Relaxed structures: SrHI

Sheets with different numbers of (001) layers were taken from layered SrHI, stacked as in the bulk. Each sheet stands free in vacuum, and its atoms and in-plane lattice relaxed.

SrHI (P4/nmm), relaxed in r2SCAN+D3(BJ)-ATM (our DFT code):
{"group": "P4/nmm", "origin": 2, "cell": {"a": 4.29, "c": 8.57}, "sites": [["H", "2a", 0.25, 0.75, 0], ["I", "2c", 0.25, 0.25, 0.3283], ["Sr", "2c", 0.25, 0.25, 0.8478]]}

A sheet of SrHI (P4/nmm), 1 layer, relaxed in HSE06+D3 (VASP):
6
Lattice="4.2371 0 0 0 4.2371 0 0 0 18.6825" pbc="T T F"
I 2.119 0 6.431
Sr 0 2.119 8.01
H 0 0 9.341
H 2.119 2.119 9.341
Sr 2.119 0 10.673
I 0 2.119 12.251

A sheet of SrHI (P4/nmm), 1 layer, relaxed in rVV10 (our DFT code):
6
Lattice="4.2435 0 0 0 4.2435 0 0 0 18.6825" pbc="T T F"
I 2.122 0 6.388
Sr 0 2.122 8.005
H 0 0 9.341
H 2.122 2.122 9.341
Sr 2.122 0 10.677
I 0 2.122 12.294

A sheet of SrHI (P4/nmm), 1 layer, relaxed in r2SCAN+D3(BJ) (our DFT code):
6
Lattice="4.2414 0 0 0 4.2414 0 0 0 18.6825" pbc="T T F"
I 2.121 0 6.437
Sr 0 2.121 8.015
H 0 0 9.341
H 2.121 2.121 9.341
Sr 2.121 0 10.667
I 0 2.121 12.245

A sheet of SrHI (P4/nmm), 1 layer, relaxed in r2SCAN+D3(BJ)-ATM (our DFT code):
6
Lattice="4.2442 0 0 0 4.2442 0 0 0 18.6825" pbc="T T F"
I 2.122 0 6.44
Sr 0 2.122 8.017
H 0 0 9.341
H 2.122 2.122 9.341
Sr 2.122 0 10.666
I 0 2.122 12.243

A sheet of SrHI (P4/nmm), 2 layers, relaxed in HSE06+D3 (VASP):
12
Lattice="4.2474 0 0 0 4.2474 0 0 0 27.1767" pbc="T T F"
I 2.124 0 6.189
Sr 0 2.124 7.761
H 0 0 9.086
H 2.124 2.124 9.086
Sr 2.124 0 10.412
I 0 2.124 11.956
I 2.124 0 15.22
Sr 0 2.124 16.765
H 0 0 18.091
H 2.124 2.124 18.091
Sr 2.124 0 19.416
I 0 2.124 20.987

A sheet of SrHI (P4/nmm), 2 layers, relaxed in rVV10 (our DFT code):
12
Lattice="4.2685 0 0 0 4.2685 0 0 0 27.1767" pbc="T T F"
I 2.134 0 6.327
Sr 0 2.134 7.93
H 0 0 9.255
H 2.134 2.134 9.255
Sr 2.134 0 10.581
I 0 2.134 12.145
I 2.134 0 15.032
Sr 0 2.134 16.595
H 0 0 17.921
H 2.134 2.134 17.921
Sr 2.134 0 19.246
I 0 2.134 20.849

A sheet of SrHI (P4/nmm), 2 layers, relaxed in r2SCAN+D3(BJ) (our DFT code):
12
Lattice="4.2599 0 0 0 4.2599 0 0 0 27.1767" pbc="T T F"
I 2.13 0 6.374
Sr 0 2.13 7.942
H 0 0 9.257
H 2.13 2.13 9.257
Sr 2.13 0 10.575
I 0 2.13 12.101
I 2.13 0 15.075
Sr 0 2.13 16.602
H 0 0 17.92
H 2.13 2.13 17.92
Sr 2.13 0 19.235
I 0 2.13 20.803

A sheet of SrHI (P4/nmm), 2 layers, relaxed in r2SCAN+D3(BJ)-ATM (our DFT code):
12
Lattice="4.263 0 0 0 4.263 0 0 0 27.1767" pbc="T T F"
I 2.131 0 6.36
Sr 0 2.131 7.926
H 0 0 9.242
H 2.131 2.131 9.242
Sr 2.131 0 10.559
I 0 2.131 12.088
I 2.131 0 15.089
Sr 0 2.131 16.618
H 0 0 17.935
H 2.131 2.131 17.935
Sr 2.131 0 19.25
I 0 2.131 20.817
